Relaxed structures: YAuGe

In YAuGe, one Y atom in 8 was replaced by Zr, Lu or Hf. All runs used one cell of 24 atoms, in which the atoms and the lattice relaxed.

YAuGe (started in Cmc21), relaxed in PBE:
{"group": "P6_3mc", "cell": {"a": 4.471, "c": 7.358}, "sites": [["Au", "2b", "1/3", "2/3", 0.2477], ["Ge", "2b", "1/3", "2/3", 0.8268], ["Y", "2a", 0, 0, 0.0345]]}

Zr substituting for Y in YAuGe (Cmc21), 1 in 8, relaxed in r2SCAN:
24
Lattice="-4.4202 -0.0008 -7.3234 4.4202 -0.0008 -7.3234 4.4202 -7.6442 -0.0008" pbc="T T T"
Y 2.128 -3.863 -14.394
Y 0 -0.019 -14.304
Ge 0 -2.481 -12.256
Ge 2.269 -6.406 -12.242
Zr 4.42 -7.617 -10.653
Y 2.265 -3.793 -10.735
Au 2.182 -6.374 -9.235
Au 6.658 -6.374 -9.235
Au 0 -2.54 -9.237
Au 4.42 -2.544 -9.091
Ge 4.42 -5.133 -8.744
Ge 0 -5.084 -8.571
Ge -2.187 -1.267 -8.625
Ge 2.187 -1.267 -8.625
Y 4.42 -7.57 -7.082
Y 2.292 -3.863 -7.07
Au 0 -5.063 -5.584
Au -2.178 -1.291 -5.522
Au 2.178 -1.291 -5.522
Au 4.42 -5.1 -5.251
Ge 0 -2.55 -4.977
Ge 2.151 -6.405 -4.919
Y 2.155 -3.792 -3.411
Y 0 -0.064 -3.388

Zr substituting for Y in YAuGe (Cmc21), 1 in 8, relaxed in PBE:
24
Lattice="-4.4692 0.0011 -7.2681 4.4692 0.0011 -7.2681 4.4692 -7.7316 0.0011" pbc="T T T"
Y 2.166 -3.901 -14.28
Y 0 -0.008 -14.197
Ge 0 -2.503 -12.163
Ge 2.297 -6.477 -12.138
Zr 4.469 -7.722 -10.587
Y 2.277 -3.833 -10.648
Au 2.222 -6.444 -9.176
Au 6.716 -6.444 -9.176
Au 0 -2.569 -9.163
Au 4.469 -2.573 -9.04
Ge 4.469 -5.18 -8.64
Ge -2.215 -1.279 -8.552
Ge 2.215 -1.279 -8.552
Ge 0 -5.148 -8.511
Y 4.469 -7.661 -7.028
Y 2.303 -3.902 -7.012
Au 0 -5.121 -5.525
Au -2.2 -1.302 -5.492
Au 2.2 -1.302 -5.492
Au 4.469 -5.157 -5.247
Ge 2.172 -6.478 -4.87
Ge 0 -2.578 -4.919
Y 2.192 -3.834 -3.38
Y 0 -0.055 -3.359

Lu substituting for Y in YAuGe (Cmc21), 1 in 8, relaxed in r2SCAN:
24
Lattice="-4.4198 -0.0004 -7.3787 4.4198 -0.0004 -7.3787 4.4198 -7.6532 -0.0004" pbc="T T T"
Y 4.42 -7.632 -14.497
Y 2.234 -3.837 -14.508
Y 2.219 -3.816 -10.816
Lu 0 -0.004 -10.812
Au 2.232 -6.389 -9.275
Au 6.608 -6.389 -9.275
Au 0 -2.528 -9.277
Au 4.42 -2.554 -9.183
Ge 0 -5.106 -8.701
Ge 4.42 -5.104 -8.651
Ge -2.211 -1.274 -8.66
Ge 2.211 -1.274 -8.66
Y 2.186 -3.836 -7.129
Y 0 -0.005 -7.135
Au 0 -5.11 -5.485
Au 4.42 -5.098 -5.547
Au -2.218 -1.275 -5.531
Au 2.218 -1.275 -5.531
Ge 2.205 -6.386 -4.955
Ge 6.635 -6.386 -4.955
Ge 0 -2.547 -4.996
Ge 4.42 -2.539 -4.956
Y 2.201 -3.816 -3.438
Y 0 -0.016 -3.436

Lu substituting for Y in YAuGe (Cmc21), 1 in 8, relaxed in PBE:
24
Lattice="-4.4692 -0.0001 -7.3289 4.4692 -0.0001 -7.3289 4.4692 -7.7401 -0.0001" pbc="T T T"
Y 4.469 -7.729 -14.392
Y 2.247 -3.875 -14.404
Y 2.235 -3.867 -10.738
Lu 0 -0.003 -10.733
Au 2.255 -6.461 -9.215
Au 6.683 -6.461 -9.215
Au 0 -2.557 -9.215
Au 4.469 -2.581 -9.169
Ge 0 -5.162 -8.619
Ge 4.469 -5.159 -8.586
Ge -2.237 -1.29 -8.59
Ge 2.237 -1.29 -8.59
Y 2.222 -3.875 -7.075
Y 0 -0.003 -7.082
Au 0 -5.163 -5.485
Au 4.469 -5.159 -5.521
Au -2.238 -1.29 -5.508
Au 2.238 -1.29 -5.508
Ge 2.228 -6.457 -4.919
Ge 6.711 -6.457 -4.919
Ge 0 -2.577 -4.934
Ge 4.469 -2.568 -4.921
Y 2.235 -3.867 -3.409
Y 0 -0.003 -3.408

Hf substituting for Y in YAuGe (Cmc21), 1 in 8, relaxed in r2SCAN:
24
Lattice="-4.4245 0.0009 -7.2944 4.4245 0.0009 -7.2944 4.4245 -7.6497 0.001" pbc="T T T"
Y 2.149 -3.872 -14.335
Y 0 0.002 -14.229
Ge 2.281 -6.416 -12.186
Ge 0 -2.463 -12.2
Y 2.264 -3.786 -10.692
Hf 4.425 -7.639 -10.58
Au 2.214 -6.386 -9.243
Au 6.635 -6.386 -9.243
Au 0 -2.522 -9.227
Au 4.425 -2.545 -9.043
Ge 4.425 -5.125 -8.676
Ge 0 -5.094 -8.565
Ge -2.195 -1.267 -8.58
Ge 2.195 -1.267 -8.58
Y 4.425 -7.57 -7.042
Y 2.275 -3.873 -7.041
Au 0 -5.06 -5.535
Au -2.178 -1.296 -5.515
Au 2.178 -1.296 -5.515
Au 4.425 -5.096 -5.228
Ge 0 -2.546 -4.954
Ge 2.144 -6.417 -4.892
Y 2.16 -3.787 -3.397
Y 0 -0.065 -3.368

Hf substituting for Y in YAuGe (Cmc21), 1 in 8, relaxed in PBE:
24
Lattice="-4.4734 0.0019 -7.2484 4.4734 0.0019 -7.2484 4.4734 -7.7358 0.002" pbc="T T T"
Y 2.184 -3.91 -14.24
Y 4.473 -7.726 -14.143
Ge 2.305 -6.485 -12.107
Ge 0 -2.49 -12.126
Y 2.274 -3.832 -10.618
Hf 0 0 -10.538
Au 2.25 -6.458 -9.182
Au 6.696 -6.458 -9.182
Au 0 -2.549 -9.159
Au 4.473 -2.575 -9.011
Ge 4.473 -5.173 -8.592
Ge 0 -5.155 -8.515
Ge -2.225 -1.282 -8.518
Ge 2.225 -1.282 -8.518
Y 4.473 -7.663 -7
Y 2.289 -3.911 -6.992
Au 0 -5.116 -5.489
Au -2.201 -1.307 -5.486
Au 2.201 -1.307 -5.486
Au 4.473 -5.154 -5.236
Ge 2.168 -6.487 -4.858
Ge 0 -2.574 -4.898
Y 2.2 -3.833 -3.37
Y 0 -0.051 -3.344
